Relaxed structures: MnPt7Ge2Bi2

One point defect at a time was put into MnPt7Ge2Bi2: Mn-on-Ge antisite; N interstitial. The perfect cell has 24 atoms. Its lattice was held, and the atoms relaxed.

MnPt7Ge2Bi2 (I4/mmm), spin-polarized, relaxed in r2SCAN:
{"group": "I4/mmm", "cell": {"a": 3.931, "c": 30.301}, "sites": [["Bi", "4e", 0, 0, 0.2102], ["Ge", "4e", 0, 0, 0.3841], ["Mn", "2a", 0, 0, 0], ["Pt", "2b", 0, 0, 0.5], ["Pt", "4e", 0, 0, 0.304], ["Pt", "8g", 0, 0.5, 0.0656]]}

MnPt7Ge2Bi2 (I4/mmm), spin-polarized, relaxed in PBEsol:
{"group": "I4/mmm", "cell": {"a": 3.889, "c": 30.303}, "sites": [["Bi", "4e", 0, 0, 0.2106], ["Ge", "4e", 0, 0, 0.3841], ["Mn", "2a", 0, 0, 0], ["Pt", "2b", 0, 0, 0.5], ["Pt", "4e", 0, 0, 0.3043], ["Pt", "8g", 0, 0.5, 0.0644]]}

A neutral Mn-on-Ge antisite in MnPt7Ge2Bi2 (I4/mmm), 24-atom cell, spin-polarized, relaxed in r2SCAN:
24
Lattice="-3.9309 3.9309 0 -3.9309 -3.9309 0 -1.9654 -1.9654 15.1505" pbc="T T T"
Mn -3.931 -3.931 0.03
Pt -5.896 -1.965 0.026
Pt -1.965 -1.965 0.02
Mn -3.931 0 0.028
Pt -3.931 -1.966 2.011
Pt -5.896 0 2.011
Pt -1.965 0 2.011
Pt -3.931 1.966 2.011
Ge -5.896 -1.965 3.522
Ge -1.965 -1.965 3.525
Pt -5.896 -1.965 5.944
Pt -1.965 -1.965 5.946
Bi -3.931 -3.931 6.118
Bi -3.931 0 6.469
Bi -5.896 -1.965 8.791
Bi -1.965 -1.965 8.793
Pt -3.931 -3.931 8.931
Pt -3.931 0 9.302
Mn -3.931 -3.931 11.473
Ge -3.931 0 11.719
Pt -5.879 -3.931 13.206
Pt -3.93 -1.983 13.206
Pt -7.862 -1.948 13.206
Pt -5.914 0 13.206

A neutral Mn-on-Ge antisite in MnPt7Ge2Bi2 (I4/mmm), 24-atom cell, spin-polarized, relaxed in PBEsol:
24
Lattice="-3.889 3.889 0 -3.889 -3.889 0 -1.9445 -1.9445 15.1515" pbc="T T T"
Mn -3.889 -3.889 0.011
Pt -5.834 -1.945 0.018
Pt -1.945 -1.945 0.008
Mn -3.889 0 0.009
Pt -3.888 -1.945 1.962
Pt -5.834 0.001 1.962
Pt -1.944 -0.001 1.962
Pt -3.89 1.945 1.962
Ge -5.834 -1.945 3.519
Ge -1.945 -1.945 3.525
Pt -5.834 -1.945 5.936
Pt -1.945 -1.945 5.939
Bi -3.889 -3.889 6.222
Bi -3.889 0 6.46
Bi -5.834 -1.945 8.783
Bi -1.945 -1.945 8.785
Pt -3.889 -3.889 9.053
Pt -3.889 0 9.277
Mn -3.889 -3.889 11.548
Ge -3.889 0 11.684
Pt -5.823 -3.89 13.223
Pt -3.889 -1.955 13.223
Pt -7.779 -1.934 13.223
Pt -5.844 0 13.223

A neutral N interstitial in MnPt7Ge2Bi2 (I4/mmm), 24-atom cell, spin-polarized, relaxed in r2SCAN:
25
Lattice="-3.9309 3.9309 0 -3.9309 -3.9309 0 -1.9654 -1.9654 15.1505" pbc="T T T"
Pt -2.025 -1.905 0.007
Mn -3.98 0.049 0.048
Mn -3.98 -3.881 0.067
Pt -3.961 -1.935 2.012
Pt -5.927 0.027 1.978
Pt -1.996 0.03 2.012
Pt -3.958 1.996 1.978
Ge -5.929 -1.933 3.513
Ge -1.986 -1.945 3.501
Pt -5.814 -2.048 5.916
Pt -5.853 1.922 5.893
Bi -7.752 -0.11 6.242
Bi -3.875 -0.055 6.419
Bi -5.811 1.88 8.683
Pt -7.375 -0.487 8.978
Pt -3.867 -0.064 9.246
Bi -5.435 -2.427 9.322
Ge -7.486 -0.376 11.382
N -4.871 -2.991 11.645
Ge -4.061 0.13 11.64
Pt -5.992 -3.849 13.128
Pt -4.013 -1.869 13.128
Pt -7.969 -1.881 13.212
Pt -5.98 0.107 13.212
Pt -3.927 -0.004 15.134

A neutral N interstitial in MnPt7Ge2Bi2 (I4/mmm), 24-atom cell, spin-polarized, relaxed in PBEsol:
25
Lattice="-3.889 3.889 0 -3.889 -3.889 0 -1.9445 -1.9445 15.1515" pbc="T T T"
Pt -2.01 -1.879 0.008
Mn -3.939 0.05 0.043
Mn -3.943 -3.835 0.06
Pt -3.922 -1.91 1.968
Pt -5.866 0.03 1.95
Pt -1.979 0.033 1.968
Pt -3.919 1.977 1.95
Ge -5.86 -1.918 3.51
Ge -1.971 -1.918 3.498
Pt -5.621 -2.157 5.9
Pt -1.986 -1.903 5.886
Bi -7.56 -0.218 6.253
Bi -3.908 0.019 6.444
Bi -5.821 1.932 8.67
Pt -7.265 -0.513 8.99
Bi -5.352 -2.426 9.326
Pt -3.904 0.015 9.253
Ge -7.383 -0.395 11.393
Ge -4.026 0.137 11.646
N -4.817 -2.961 11.658
Pt -5.919 -3.812 13.146
Pt -3.966 -1.859 13.146
Pt -7.876 -1.866 13.253
Pt -5.913 0.098 13.253
Pt -3.889 0 15.135
